Relaxed structures: Au

The outermost plane of Au on both faces of a (111) film of Au was replaced by Ni, Pd or Ag. The film has 5 atoms in its cell. They relaxed, at the in-plane lattice that an earlier step gave it.

A (111) film of Au, about 12 Å thick, relaxed in PBEsol (VASP):
5
Lattice="2.9023 0 0 -1.4511 2.5134 0 0 0 22.422" pbc="T T F"
Au 0 1.676 6.507
Au 1.451 0.838 8.873
Au 0 0 11.211
Au 0 1.676 13.549
Au 1.451 0.838 15.915

A (111) film of Au, about 12 Å thick, with Ni for the outermost Au, spin-polarized, relaxed in PBEsol (VASP):
5
Lattice="2.9023 0 0 -1.4511 2.5134 0 0 0 22.5266" pbc="T T F"
Ni 0 1.676 6.947
Au 1.451 0.838 8.92
Au 0 0 11.263
Au 0 1.676 13.607
Ni 1.451 0.838 15.579

A (111) film of Au, about 12 Å thick, with Pd for the outermost Au, relaxed in PBEsol (VASP):
5
Lattice="2.9023 0 0 -1.4511 2.5134 0 0 0 22.5266" pbc="T T F"
Pd 0 1.676 6.734
Au 1.451 0.838 8.94
Au 0 0 11.263
Au 0 1.676 13.587
Pd 1.451 0.838 15.792

A (111) film of Au, about 12 Å thick, with Ag for the outermost Au, relaxed in PBEsol (VASP):
5
Lattice="2.9023 0 0 -1.4511 2.5134 0 0 0 22.5266" pbc="T T F"
Ag 0 1.676 6.595
Au 1.451 0.838 8.909
Au 0 0 11.263
Au 0 1.676 13.617
Ag 1.451 0.838 15.932
